NaTl2MnF6 (I4/mmm)

The starting structure is that of NaMoTl2F6 (Fm-3m), with Mo replaced by Mn.

VASP relaxed the atoms and the lattice in PBE+U, with PBE PAW potentials (F, Na_pv, Mn_pv, Tl_d), a 520 eV cutoff, Gaussian smearing of 0.05 eV, U = 3.9 eV on Mn d and 4×4×3 k-points along the computed cell's own vectors. r2SCAN was run once at that geometry, with no U, from the same starting spins. The spins are collinear and spin–orbit coupling is left out, so no moment has an orbital part. An atom's moment is the part within a sphere round it, so the atoms' moments needn't add up to the cell's. In a test, such moments on V to Ni lay typically 0.2 to 0.4 μB from measured ordered moments. In a test, a search of spin orders like the one below ended with antiparallel spins for three in four known antiferromagnets, and with parallel ones for seven in eight ferromagnets.

Computing times, on virtual CPUs of a shared Intel Xeon server
Method | k-points | Work | Runs | Total CPU time
PBE+U (VASP) | 4×4×3 | 1 cell of 20 atoms, relaxed | 11 | 3.9 h
r2SCAN (VASP) | 4×4×3 | 1 cell of 20 atoms, fixed geometry | 1 | 67 min
A total includes any relaxation, mostly from another method's geometry, and further runs for band edges, spin states, other properties or references, whose cells and meshes can differ.

A machine-learned potential finds that the relaxed structure, once disturbed, distorts and gains about 15 meV per atom or more. The PBE+U formation energy is against the pure elements, each relaxed by the same method but with no U on Mn. It includes the fitted corrections of Wang et al. (2021) that the Materials Project uses: −0.462 eV for each F and −1.668 eV for each Mn. In a test on known compounds, such values lay typically 0.05 eV per atom from measured enthalpies, and over 0.18 in one case of ten. It doesn't show whether the crystal is stable against other compounds.

The crystal is tetragonal (I4/mmm). Its 20-atom cell in POSCAR format:
NaTl2MnF6
1.0
0 4.2419 -4.2419
0 -4.2419 -4.2419
-8.957 0 0
F Na Mn Tl
12 2 2 4
Direct
0.2756 0.7244 0.5
0.2756 0.2756 0.5
0.7244 0.7244 0.5
0 0 0.761
0.7244 0.2756 0.5
0 0 0.239
0.7756 0.2244 0
0.7756 0.7756 0
0.2244 0.2244 0
0.5 0.5 0.261
0.2244 0.7756 0
0.5 0.5 0.739
0 0 0.5
0.5 0.5 0
0 0 0
0.5 0.5 0.5
0 0.5 0.25
0 0.5 0.75
0.5 0 0.75
0.5 0 0.25

Spin moments in μB, in the same order of atoms:
PBE+U: 0.00 0.00 0.00 0.05 0.00 0.05 0.00 0.00 0.00 −0.05 0.00 −0.05 0.00 0.00 3.82 −3.82 0.00 0.00 0.00 0.00
r2SCAN: −0.01 −0.01 −0.01 0.06 −0.01 0.06 0.01 0.01 0.01 −0.06 0.01 −0.06 0.00 0.00 3.73 −3.73 0.00 0.00 0.00 0.00

Net spin moment of the 20-atom cell: PBE+U gives 0.00 μB, r2SCAN gives 0.00 μB
Formation energy: PBE+U gives −2.579 eV/atom
Volume: PBE+U gives 16.12 Å³ per atom

In PBE+U the state given has antiparallel spins that cancel, and a gap at the computed k-points. Its spins started with sizes of 5 μB on Mn. The cell was doubled to hold this order. The crystal was first relaxed from a start with parallel spins, and two other patterns of signs were then tried at that geometry. The lower lay 214 meV per atom of Mn below the first state, so it was relaxed in its turn and is the one given. The first had parallel spins, with a net moment of 8.00 μB for this cell. An order that wasn't tried may lie lower. The relaxation kept the symmetry of the atoms and their starting spins. Any distortions of under 0.02 Å were then averaged out. The crystal started in the space group Fm-3m and ended in I4/mmm. That change may belong to this one state at 0 K, and need not be seen in a sample.